Relaxed structures: HfTi3O8

The amount of N in HfTi3O8 was varied, by putting it in place of one O atom (site 2 of 3) in cells of 24 and 12 atoms. In each cell the atoms and the lattice relaxed.

N substituting for O (site 2 of 3) in HfTi3O8 (Cmmm), 6.25% N, spin-polarized, relaxed in PBEsol (GPAW):
{"group": "Imm2", "cell": {"a": 6.566, "b": 12.116, "c": 6.648}, "sites": [["Hf", "2a", 0, 0, 0.5016], ["Hf", "2b", 0, 0.5, 0.4892], ["N", "2b", 0, 0.5, 0.8106], ["O", "2a", 0, 0, 0.19], ["O", "2a", 0, 0, 0.8155], ["O", "2b", 0, 0.5, 0.184], ["O", "4d", 0, 0.2457, 0.2018], ["O", "4d", 0, 0.2471, 0.8083], ["O", "8e", 0.1991, 0.3679, 0.5008], ["O", "8e", 0.2021, 0.1309, 0.5024], ["Ti", "4d", 0, 0.1276, 0.0007], ["Ti", "4d", 0, 0.2504, 0.4923], ["Ti", "4d", 0, 0.3726, 0.9951]]}

N substituting for O (site 2 of 3) in HfTi3O8 (Cmmm), 12.5% N, spin-polarized, relaxed in PBEsol (GPAW):
12
Lattice="-3.3598 -3.2765 0 3.3598 -3.2765 0 0 0 6.0774" pbc="T T T"
O -2.104 -3.276 0
Hf -0.07 -3.276 0
N 2.095 -3.276 0
Ti 3.332 -3.276 1.548
O 0.022 -4.593 1.594
O 0.022 -1.96 1.594
O -1.961 -3.276 3.039
Ti -0.104 -3.276 3.039
O 2.112 -3.276 3.039
O 0.022 -4.593 4.484
Ti 3.332 -3.276 4.53
O 0.022 -1.96 4.484
